Relaxed structures: MgZn5O6

Hydrostatic pressure was applied to MgZn5O6. The atoms and the lattice relaxed at each pressure.

MgZn5O6 (P-3m1), relaxed in AM05+U (VASP):
{"group": "P-3m1", "cell": {"a": 2.965, "c": 14.477}, "sites": [["Mg", "1a", 0, 0, 0], ["O", "2c", 0, 0, 0.2501], ["O", "2d", "1/3", "2/3", 0.4167], ["O", "2d", "1/3", "2/3", 0.9172], ["Zn", "1b", 0, 0, 0.5], ["Zn", "2d", "1/3", "2/3", 0.1668], ["Zn", "2d", "1/3", "2/3", 0.6666]]}

MgZn5O6 (P-3m1), relaxed in r2SCAN+D3(BJ)-ATM (our DFT code):
{"group": "P-3m1", "cell": {"a": 3.004, "c": 14.7}, "sites": [["Mg", "1a", 0, 0, 0], ["O", "2c", 0, 0, 0.2487], ["O", "2d", "1/3", "2/3", 0.4162], ["O", "2d", "1/3", "2/3", 0.9197], ["Zn", "1b", 0, 0, 0.5], ["Zn", "2d", "1/3", "2/3", 0.165], ["Zn", "2d", "1/3", "2/3", 0.6675]]}

MgZn5O6 (P-3m1), relaxed in HSE06 (our DFT code):
{"group": "P-3m1", "cell": {"a": 3.015, "c": 14.758}, "sites": [["Mg", "1a", 0, 0, 0], ["O", "2c", 0, 0, 0.2487], ["O", "2d", "1/3", "2/3", 0.4162], ["O", "2d", "1/3", "2/3", 0.9198], ["Zn", "1b", 0, 0, 0.5], ["Zn", "2d", "1/3", "2/3", 0.1649], ["Zn", "2d", "1/3", "2/3", 0.6675]]}

MgZn5O6 (P-3m1), relaxed in HSEsol (VASP):
{"group": "P-3m1", "cell": {"a": 2.993, "c": 14.646}, "sites": [["Mg", "1a", 0, 0, 0], ["O", "2c", 0, 0, 0.2486], ["O", "2d", "1/3", "2/3", 0.4162], ["O", "2d", "1/3", "2/3", 0.9197], ["Zn", "1b", 0, 0, 0.5], ["Zn", "2d", "1/3", "2/3", 0.1649], ["Zn", "2d", "1/3", "2/3", 0.6676]]}

MgZn5O6 (P-3m1), relaxed in vdW-DF-cx (SIESTA):
{"group": "P-3m1", "cell": {"a": 3.025, "c": 14.775}, "sites": [["Mg", "1a", 0, 0, 0], ["O", "2c", 0, 0, 0.2493], ["O", "2d", "1/3", "2/3", 0.4165], ["O", "2d", "1/3", "2/3", 0.919], ["Zn", "1b", 0, 0, 0.5], ["Zn", "2d", "1/3", "2/3", 0.1658], ["Zn", "2d", "1/3", "2/3", 0.667]]}

MgZn5O6 (P-3m1), at 3 GPa, relaxed in r2SCAN (our DFT code):
{"group": "P-3m1", "cell": {"a": 2.996, "c": 14.661}, "sites": [["Mg", "1a", 0, 0, 0], ["O", "2c", 0, 0, 0.2487], ["O", "2d", "1/3", "2/3", 0.4162], ["O", "2d", "1/3", "2/3", 0.9198], ["Zn", "1b", 0, 0, 0.5], ["Zn", "2d", "1/3", "2/3", 0.165], ["Zn", "2d", "1/3", "2/3", 0.6675]]}

MgZn5O6 (P-3m1), at 3 GPa, relaxed in PBEsol (our DFT code):
{"group": "P-3m1", "cell": {"a": 2.996, "c": 14.646}, "sites": [["Mg", "1a", 0, 0, 0], ["O", "2c", 0, 0, 0.2487], ["O", "2d", "1/3", "2/3", 0.4163], ["O", "2d", "1/3", "2/3", 0.9196], ["Zn", "1b", 0, 0, 0.5], ["Zn", "2d", "1/3", "2/3", 0.165], ["Zn", "2d", "1/3", "2/3", 0.6675]]}

MgZn5O6 (P-3m1), at 3 GPa, relaxed in AM05+U (VASP):
{"group": "P-3m1", "cell": {"a": 2.949, "c": 14.401}, "sites": [["Mg", "1a", 0, 0, 0], ["O", "2c", 0, 0, 0.25], ["O", "2d", "1/3", "2/3", 0.4167], ["O", "2d", "1/3", "2/3", 0.9173], ["Zn", "1b", 0, 0, 0.5], ["Zn", "2d", "1/3", "2/3", 0.1667], ["Zn", "2d", "1/3", "2/3", 0.6666]]}

MgZn5O6 (P-3m1), at 3 GPa, relaxed in mBEEF (VASP):
{"group": "P-3m1", "cell": {"a": 3.02, "c": 14.719}, "sites": [["Mg", "1a", 0, 0, 0], ["O", "2c", 0, 0, 0.2478], ["O", "2d", "1/3", "2/3", 0.4161], ["O", "2d", "1/3", "2/3", 0.9213], ["Zn", "1b", 0, 0, 0.5], ["Zn", "2d", "1/3", "2/3", 0.1633], ["Zn", "2d", "1/3", "2/3", 0.6677]]}

MgZn5O6 (P-3m1), at 3 GPa, relaxed in r2SCAN+D3(BJ)-ATM (our DFT code):
{"group": "P-3m1", "cell": {"a": 2.989, "c": 14.627}, "sites": [["Mg", "1a", 0, 0, 0], ["O", "2c", 0, 0, 0.2486], ["O", "2d", "1/3", "2/3", 0.4162], ["O", "2d", "1/3", "2/3", 0.9198], ["Zn", "1b", 0, 0, 0.5], ["Zn", "2d", "1/3", "2/3", 0.1649], ["Zn", "2d", "1/3", "2/3", 0.6675]]}

MgZn5O6 (P-3m1), at 3 GPa, relaxed in HSE06 (our DFT code):
{"group": "P-3m1", "cell": {"a": 2.999, "c": 14.681}, "sites": [["Mg", "1a", 0, 0, 0], ["O", "2c", 0, 0, 0.2486], ["O", "2d", "1/3", "2/3", 0.4162], ["O", "2d", "1/3", "2/3", 0.9199], ["Zn", "1b", 0, 0, 0.5], ["Zn", "2d", "1/3", "2/3", 0.1648], ["Zn", "2d", "1/3", "2/3", 0.6676]]}

MgZn5O6 (P-3m1), at 3 GPa, relaxed in HSEsol (VASP):
{"group": "P-3m1", "cell": {"a": 2.979, "c": 14.575}, "sites": [["Mg", "1a", 0, 0, 0], ["O", "2c", 0, 0, 0.2486], ["O", "2d", "1/3", "2/3", 0.4162], ["O", "2d", "1/3", "2/3", 0.9198], ["Zn", "1b", 0, 0, 0.5], ["Zn", "2d", "1/3", "2/3", 0.1648], ["Zn", "2d", "1/3", "2/3", 0.6676]]}

MgZn5O6 (P-3m1), at 3 GPa, relaxed in vdW-DF-cx (SIESTA):
{"group": "P-3m1", "cell": {"a": 3.004, "c": 14.685}, "sites": [["Mg", "1a", 0, 0, 0], ["O", "2c", 0, 0, 0.2493], ["O", "2d", "1/3", "2/3", 0.4165], ["O", "2d", "1/3", "2/3", 0.9191], ["Zn", "1b", 0, 0, 0.5], ["Zn", "2d", "1/3", "2/3", 0.1658], ["Zn", "2d", "1/3", "2/3", 0.667]]}

MgZn5O6 (P-3m1), at 6 GPa, relaxed in r2SCAN (our DFT code):
{"group": "P-3m1", "cell": {"a": 2.982, "c": 14.591}, "sites": [["Mg", "1a", 0, 0, 0], ["O", "2c", 0, 0, 0.2486], ["O", "2d", "1/3", "2/3", 0.4162], ["O", "2d", "1/3", "2/3", 0.9199], ["Zn", "1b", 0, 0, 0.5], ["Zn", "2d", "1/3", "2/3", 0.1649], ["Zn", "2d", "1/3", "2/3", 0.6676]]}

MgZn5O6 (P-3m1), at 6 GPa, relaxed in PBEsol (our DFT code):
{"group": "P-3m1", "cell": {"a": 2.981, "c": 14.573}, "sites": [["Mg", "1a", 0, 0, 0], ["O", "2c", 0, 0, 0.2487], ["O", "2d", "1/3", "2/3", 0.4162], ["O", "2d", "1/3", "2/3", 0.9197], ["Zn", "1b", 0, 0, 0.5], ["Zn", "2d", "1/3", "2/3", 0.1649], ["Zn", "2d", "1/3", "2/3", 0.6675]]}

MgZn5O6 (P-3m1), at 6 GPa, relaxed in AM05+U (VASP):
{"group": "P-3m1", "cell": {"a": 2.935, "c": 14.329}, "sites": [["Mg", "1a", 0, 0, 0], ["O", "2c", 0, 0, 0.25], ["O", "2d", "1/3", "2/3", 0.4167], ["O", "2d", "1/3", "2/3", 0.9174], ["Zn", "1b", 0, 0, 0.5], ["Zn", "2d", "1/3", "2/3", 0.1666], ["Zn", "2d", "1/3", "2/3", 0.6667]]}

MgZn5O6 (P-3m1), at 6 GPa, relaxed in mBEEF (VASP):
{"group": "P-3m1", "cell": {"a": 3.007, "c": 14.644}, "sites": [["Mg", "1a", 0, 0, 0], ["O", "2c", 0, 0, 0.2487], ["O", "2d", "1/3", "2/3", 0.4162], ["O", "2d", "1/3", "2/3", 0.9206], ["Zn", "1b", 0, 0, 0.5], ["Zn", "2d", "1/3", "2/3", 0.165], ["Zn", "2d", "1/3", "2/3", 0.6674]]}

MgZn5O6 (P-3m1), at 6 GPa, relaxed in r2SCAN+D3(BJ)-ATM (our DFT code):
{"group": "P-3m1", "cell": {"a": 2.975, "c": 14.558}, "sites": [["Mg", "1a", 0, 0, 0], ["O", "2c", 0, 0, 0.2486], ["O", "2d", "1/3", "2/3", 0.4162], ["O", "2d", "1/3", "2/3", 0.92], ["Zn", "1b", 0, 0, 0.5], ["Zn", "2d", "1/3", "2/3", 0.1648], ["Zn", "2d", "1/3", "2/3", 0.6676]]}

MgZn5O6 (P-3m1), at 6 GPa, relaxed in HSE06 (our DFT code):
{"group": "P-3m1", "cell": {"a": 2.985, "c": 14.609}, "sites": [["Mg", "1a", 0, 0, 0], ["O", "2c", 0, 0, 0.2485], ["O", "2d", "1/3", "2/3", 0.4162], ["O", "2d", "1/3", "2/3", 0.92], ["Zn", "1b", 0, 0, 0.5], ["Zn", "2d", "1/3", "2/3", 0.1647], ["Zn", "2d", "1/3", "2/3", 0.6676]]}

MgZn5O6 (P-3m1), at 6 GPa, relaxed in HSEsol (VASP):
{"group": "P-3m1", "cell": {"a": 2.965, "c": 14.509}, "sites": [["Mg", "1a", 0, 0, 0], ["O", "2c", 0, 0, 0.2485], ["O", "2d", "1/3", "2/3", 0.4162], ["O", "2d", "1/3", "2/3", 0.9199], ["Zn", "1b", 0, 0, 0.5], ["Zn", "2d", "1/3", "2/3", 0.1647], ["Zn", "2d", "1/3", "2/3", 0.6676]]}

MgZn5O6 (P-3m1), at 6 GPa, relaxed in vdW-DF-cx (SIESTA):
{"group": "P-3m1", "cell": {"a": 2.989, "c": 14.609}, "sites": [["Mg", "1a", 0, 0, 0], ["O", "2c", 0, 0, 0.2494], ["O", "2d", "1/3", "2/3", 0.4165], ["O", "2d", "1/3", "2/3", 0.9191], ["Zn", "1b", 0, 0, 0.5], ["Zn", "2d", "1/3", "2/3", 0.1658], ["Zn", "2d", "1/3", "2/3", 0.6671]]}

MgZn5O6 (P-3m1), at 12 GPa, relaxed in r2SCAN (our DFT code):
{"group": "P-3m1", "cell": {"a": 2.955, "c": 14.463}, "sites": [["Mg", "1a", 0, 0, 0], ["O", "2c", 0, 0, 0.2485], ["O", "2d", "1/3", "2/3", 0.4162], ["O", "2d", "1/3", "2/3", 0.9201], ["Zn", "1b", 0, 0, 0.5], ["Zn", "2d", "1/3", "2/3", 0.1647], ["Zn", "2d", "1/3", "2/3", 0.6676]]}

MgZn5O6 (P-3m1), at 12 GPa, relaxed in PBEsol (our DFT code):
{"group": "P-3m1", "cell": {"a": 2.954, "c": 14.442}, "sites": [["Mg", "1a", 0, 0, 0], ["O", "2c", 0, 0, 0.2485], ["O", "2d", "1/3", "2/3", 0.4162], ["O", "2d", "1/3", "2/3", 0.92], ["Zn", "1b", 0, 0, 0.5], ["Zn", "2d", "1/3", "2/3", 0.1647], ["Zn", "2d", "1/3", "2/3", 0.6676]]}

MgZn5O6 (P-3m1), at 12 GPa, relaxed in AM05+U (VASP):
{"group": "P-3m1", "cell": {"a": 2.908, "c": 14.2}, "sites": [["Mg", "1a", 0, 0, 0], ["O", "2c", 0, 0, 0.2499], ["O", "2d", "1/3", "2/3", 0.4166], ["O", "2d", "1/3", "2/3", 0.9175], ["Zn", "1b", 0, 0, 0.5], ["Zn", "2d", "1/3", "2/3", 0.1665], ["Zn", "2d", "1/3", "2/3", 0.6667]]}

MgZn5O6 (P-3m1), at 12 GPa, relaxed in mBEEF (VASP):
{"group": "P-3m1", "cell": {"a": 2.968, "c": 14.563}, "sites": [["Mg", "1a", 0, 0, 0], ["O", "2c", 0, 0, 0.2477], ["O", "2d", "1/3", "2/3", 0.4158], ["O", "2d", "1/3", "2/3", 0.9212], ["Zn", "1b", 0, 0, 0.5], ["Zn", "2d", "1/3", "2/3", 0.1639], ["Zn", "2d", "1/3", "2/3", 0.6683]]}

MgZn5O6 (P-3m1), at 12 GPa, relaxed in r2SCAN+D3(BJ)-ATM (our DFT code):
{"group": "P-3m1", "cell": {"a": 2.949, "c": 14.433}, "sites": [["Mg", "1a", 0, 0, 0], ["O", "2c", 0, 0, 0.2484], ["O", "2d", "1/3", "2/3", 0.4162], ["O", "2d", "1/3", "2/3", 0.9202], ["Zn", "1b", 0, 0, 0.5], ["Zn", "2d", "1/3", "2/3", 0.1646], ["Zn", "2d", "1/3", "2/3", 0.6677]]}

MgZn5O6 (P-3m1), at 12 GPa, relaxed in HSE06 (our DFT code):
{"group": "P-3m1", "cell": {"a": 2.958, "c": 14.479}, "sites": [["Mg", "1a", 0, 0, 0], ["O", "2c", 0, 0, 0.2484], ["O", "2d", "1/3", "2/3", 0.4161], ["O", "2d", "1/3", "2/3", 0.9202], ["Zn", "1b", 0, 0, 0.5], ["Zn", "2d", "1/3", "2/3", 0.1645], ["Zn", "2d", "1/3", "2/3", 0.6677]]}

MgZn5O6 (P-3m1), at 12 GPa, relaxed in HSEsol (VASP):
{"group": "P-3m1", "cell": {"a": 2.941, "c": 14.387}, "sites": [["Mg", "1a", 0, 0, 0], ["O", "2c", 0, 0, 0.2484], ["O", "2d", "1/3", "2/3", 0.4161], ["O", "2d", "1/3", "2/3", 0.9201], ["Zn", "1b", 0, 0, 0.5], ["Zn", "2d", "1/3", "2/3", 0.1645], ["Zn", "2d", "1/3", "2/3", 0.6677]]}

MgZn5O6 (P-3m1), at 12 GPa, relaxed in vdW-DF-cx (SIESTA):
{"group": "P-3m1", "cell": {"a": 2.966, "c": 14.492}, "sites": [["Mg", "1a", 0, 0, 0], ["O", "2c", 0, 0, 0.2489], ["O", "2d", "1/3", "2/3", 0.4163], ["O", "2d", "1/3", "2/3", 0.9196], ["Zn", "1b", 0, 0, 0.5], ["Zn", "2d", "1/3", "2/3", 0.1652], ["Zn", "2d", "1/3", "2/3", 0.6674]]}
